Relaxed structures: NiAs

Films of NiAs were cut with (10-10) or (11-20) faces. Each has the bulk's composition, and bare surfaces. The in-plane lattice was held at the bulk's, and all atoms relaxed.

The (10-10) surface of NiAs (P63/mmc), 12.7 Å film, relaxed in PBE (GPAW):
16
Lattice="3.6488 0 0 0 5.0465 0 0 0 24.6078" pbc="T T F"
As 0 1.262 6.653
Ni 1.824 0.031 7.705
Ni 1.824 2.493 7.705
As 0 3.785 8.527
As 1.824 1.262 9.753
Ni 0 2.529 10.746
Ni 0 5.041 10.746
As 1.824 3.785 11.765
As 0 1.262 12.842
Ni 1.824 0.005 13.862
Ni 1.824 2.518 13.862
As 0 3.785 14.855
As 1.824 1.262 16.081
Ni 0 2.554 16.903
Ni 0 5.016 16.903
As 1.824 3.785 17.954

The (11-20) surface of NiAs (P63/mmc), 11.0 Å film, relaxed in PBE (GPAW):
24
Lattice="5.0465 0 0 0 6.3198 0 0 0 22.1388" pbc="T T F"
As 3.785 1.172 6.444
As 1.262 5.148 6.444
Ni 0 3.16 6.811
Ni 2.523 3.16 6.811
Ni 0 0 8.227
Ni 2.523 0 8.227
As 1.262 2.052 8.395
As 3.785 4.268 8.395
As 3.785 1.042 10.129
As 1.262 5.278 10.129
Ni 0 3.16 10.205
Ni 2.523 3.16 10.205
Ni 0 0 11.934
Ni 2.523 0 11.934
As 1.262 2.118 12.01
As 3.785 4.202 12.01
As 3.785 1.108 13.744
As 1.262 5.212 13.744
Ni 0 3.16 13.912
Ni 2.523 3.16 13.912
Ni 0 0 15.327
Ni 2.523 0 15.327
As 1.262 1.988 15.694
As 3.785 4.332 15.694
